Relaxed structures: NiPS

Films of NiPS were cut with (010), (100) or (110) faces. Each has the bulk's composition, and bare surfaces. The in-plane lattice was held at the bulk's, and all atoms relaxed.

NiPS (Pca21), relaxed in r2SCAN+rVV10:
{"group": "Pca2_1", "cell": {"a": 5.507, "b": 5.544, "c": 5.486}, "sites": [["Ni", "4a", 0.0043, 0.2438, 0.9999], ["P", "4a", 0.1129, 0.1328, 0.3847], ["S", "4a", 0.1107, 0.6396, 0.108]]}

The (010) surface of NiPS (Pca21), 11.0 Å film, relaxed in r2SCAN:
24
Lattice="5.5022 0 0 0 5.5238 0 0 0 22.4709" pbc="T T F"
S 2.045 3.412 6.421
S 4.796 4.874 6.421
Ni 5.478 2.794 7.188
Ni 2.727 5.492 7.188
P 0.595 0.61 7.557
P 3.346 2.152 7.557
P 0.689 3.4 9.214
P 3.44 4.886 9.214
Ni 2.813 2.791 9.821
Ni 0.062 5.494 9.821
S 2.217 0.6 10.46
S 4.969 2.162 10.46
S 2.217 3.362 12.01
S 4.969 4.924 12.01
Ni 2.813 0.03 12.649
Ni 0.062 2.732 12.649
P 0.689 0.638 13.257
P 3.44 2.124 13.257
P 0.595 3.372 14.914
P 3.346 4.914 14.914
Ni 5.478 0.032 15.283
Ni 2.727 2.73 15.283
S 2.045 0.65 16.05
S 4.796 2.112 16.05

The (010) surface of NiPS (Pca21), 11.0 Å film, relaxed in PBEsol:
24
Lattice="5.4396 0 0 0 5.4567 0 0 0 22.4709" pbc="T T F"
S 1.999 3.391 6.474
S 4.719 4.795 6.474
Ni 5.41 2.767 7.232
Ni 2.69 5.419 7.232
P 0.588 0.616 7.612
P 3.308 2.112 7.612
P 0.703 3.37 9.227
P 3.423 4.815 9.227
Ni 2.794 2.743 9.847
Ni 0.074 5.442 9.847
S 2.185 0.608 10.484
S 4.905 2.12 10.484
S 2.185 3.337 11.987
S 4.905 4.848 11.987
Ni 2.794 0.015 12.624
Ni 0.074 2.714 12.624
P 0.703 0.642 13.244
P 3.423 2.087 13.244
P 0.588 3.345 14.859
P 3.308 4.84 14.859
Ni 5.41 0.038 15.238
Ni 2.69 2.69 15.238
S 1.999 0.662 15.997
S 4.719 2.066 15.997

The (010) surface of NiPS (Pca21), 11.0 Å film, relaxed in r2SCAN+rVV10:
24
Lattice="5.4855 0 0 0 5.506 0 0 0 22.4709" pbc="T T F"
S 2.037 3.402 6.428
S 4.78 4.857 6.428
Ni 5.461 2.786 7.196
Ni 2.719 5.473 7.196
P 0.594 0.611 7.567
P 3.337 2.142 7.567
P 0.689 3.39 9.217
P 3.432 4.869 9.217
Ni 2.805 2.78 9.827
Ni 0.063 5.479 9.827
S 2.208 0.602 10.465
S 4.95 2.151 10.465
S 2.208 3.355 12.006
S 4.95 4.904 12.006
Ni 2.805 0.027 12.644
Ni 0.063 2.726 12.644
P 0.689 0.637 13.253
P 3.432 2.116 13.253
P 0.594 3.364 14.904
P 3.337 4.895 14.904
Ni 5.461 0.033 15.274
Ni 2.719 2.72 15.274
S 2.037 0.649 16.043
S 4.78 2.104 16.043

The (100) surface of NiPS (Pca21), 10.9 Å film, relaxed in r2SCAN:
24
Lattice="5.5656 0 0 0 5.5022 0 0 0 22.4485" pbc="T T F"
S 2.099 2.117 6.421
P 4.967 0.712 6.464
Ni 1.388 0.046 7.186
Ni 4.223 2.684 7.159
S 3.582 4.885 7.44
P 0.764 3.345 7.521
P 0.669 0.651 9.224
S 3.504 2.141 9.255
Ni 1.308 2.76 9.819
Ni 4.157 0.02 9.918
P 4.775 3.393 10.429
S 1.958 4.917 10.428
P 4.775 0.642 12.019
S 1.958 2.166 12.021
Ni 4.157 2.771 12.531
Ni 1.308 0.009 12.63
P 0.669 3.402 13.224
S 3.504 4.892 13.193
P 0.764 0.594 14.927
S 3.582 2.134 15.008
Ni 1.388 2.797 15.262
Ni 4.223 5.436 15.289
P 4.967 3.463 15.985
S 2.099 4.868 16.027

The (100) surface of NiPS (Pca21), 10.9 Å film, relaxed in PBEsol:
24
Lattice="5.4888 0 0 0 5.4396 0 0 0 22.4485" pbc="T T F"
P 4.921 0.722 6.522
S 2.091 2.082 6.466
Ni 1.403 0.044 7.238
Ni 4.159 2.668 7.233
S 3.539 4.826 7.543
P 0.76 3.317 7.589
P 0.635 0.659 9.232
S 3.43 2.101 9.271
Ni 4.067 0.009 9.91
Ni 1.294 2.729 9.852
P 4.706 3.357 10.466
S 1.926 4.846 10.454
P 4.706 0.638 11.982
S 1.926 2.126 11.994
Ni 4.067 2.729 12.539
Ni 1.294 0.009 12.597
P 0.635 3.379 13.216
S 3.43 4.821 13.177
P 0.76 0.597 14.86
S 3.539 2.106 14.906
Ni 1.403 2.764 15.21
Ni 4.159 5.387 15.216
P 4.921 3.442 15.926
S 2.091 4.802 15.983

The (100) surface of NiPS (Pca21), 10.9 Å film, relaxed in r2SCAN+rVV10:
24
Lattice="5.5478 0 0 0 5.4855 0 0 0 22.4485" pbc="T T F"
S 2.095 2.112 6.429
P 4.952 0.71 6.472
Ni 1.389 0.046 7.198
Ni 4.208 2.68 7.173
P 0.763 3.337 7.536
S 3.57 4.871 7.465
P 0.665 0.65 9.228
S 3.488 2.132 9.26
Ni 1.306 2.752 9.826
Ni 4.139 0.018 9.917
P 4.76 3.383 10.436
S 1.953 4.899 10.434
P 4.76 0.64 12.013
S 1.953 2.157 12.015
Ni 4.139 2.761 12.532
Ni 1.306 0.009 12.623
P 0.665 3.393 13.221
S 3.488 4.875 13.188
P 0.763 0.594 14.912
S 3.57 2.128 14.983
Ni 1.389 2.788 15.251
Ni 4.208 5.422 15.276
P 4.952 3.453 15.976
S 2.095 4.855 16.02

The (110) surface of NiPS (Pca21), 7.7 Å film, relaxed in r2SCAN:
24
Lattice="5.5022 0 0 0 7.8415 0 0 0 20.5508" pbc="T T F"
S 1.944 4.909 6.431
S 2.164 1.697 7.312
P 3.495 0.081 7.402
Ni 0.036 4.966 7.538
Ni 0.053 0.859 7.655
P 3.299 4.931 8.016
P 0.699 6.79 8.437
S 4.888 2.194 9.194
Ni 2.722 3.03 9.247
Ni 2.798 6.836 9.295
P 0.647 3.897 9.35
S 4.929 6.846 10.169
S 2.177 1.043 10.381
P 3.398 3.993 11.201
Ni 0.047 1.054 11.256
Ni 5.473 4.859 11.303
S 2.136 5.696 11.357
P 3.45 1.099 12.113
P 0.548 2.958 12.535
Ni 2.804 7.03 12.895
Ni 2.787 2.923 13.013
P 0.744 7.808 13.149
S 4.915 6.192 13.239
S 4.695 2.981 14.12

The (110) surface of NiPS (Pca21), 7.7 Å film, relaxed in PBEsol:
24
Lattice="5.4396 0 0 0 7.7397 0 0 0 20.5508" pbc="T T F"
S 1.909 4.849 6.459
P 3.462 0.048 7.448
S 2.132 1.693 7.352
Ni 0.018 4.892 7.544
Ni 0.068 0.856 7.671
P 3.267 4.869 8.06
P 0.712 6.695 8.447
S 4.819 2.149 9.213
Ni 2.691 2.968 9.256
Ni 2.766 6.747 9.349
P 0.65 3.867 9.36
S 4.867 6.765 10.188
S 2.147 1.022 10.363
Ni 0.046 1.04 11.202
P 3.369 3.92 11.191
Ni 5.411 4.819 11.295
S 2.099 5.638 11.338
P 3.431 1.092 12.104
P 0.547 2.918 12.491
Ni 2.788 6.931 12.88
Ni 2.737 2.894 13.007
P 0.742 0 13.103
S 4.852 6.094 13.199
S 4.628 2.938 14.092

The (110) surface of NiPS (Pca21), 7.7 Å film, relaxed in r2SCAN+rVV10:
24
Lattice="5.4855 0 0 0 7.8162 0 0 0 20.5508" pbc="T T F"
S 1.938 4.891 6.435
S 2.157 1.699 7.318
P 3.485 0.076 7.406
Ni 0.032 4.945 7.54
Ni 0.056 0.86 7.658
P 3.29 4.914 8.024
P 0.699 6.767 8.439
S 4.871 2.182 9.201
Ni 2.714 3.015 9.25
Ni 2.789 6.814 9.303
P 0.646 3.886 9.353
S 4.913 6.827 10.172
S 2.17 1.037 10.379
Ni 0.046 1.05 11.248
P 3.389 3.978 11.198
Ni 5.456 4.849 11.3
S 2.128 5.681 11.35
P 3.441 1.097 12.112
P 0.547 2.95 12.527
Ni 2.799 7.004 12.893
Ni 2.775 2.919 13.011
P 0.743 7.788 13.145
S 4.9 6.165 13.233
S 4.681 2.973 14.116
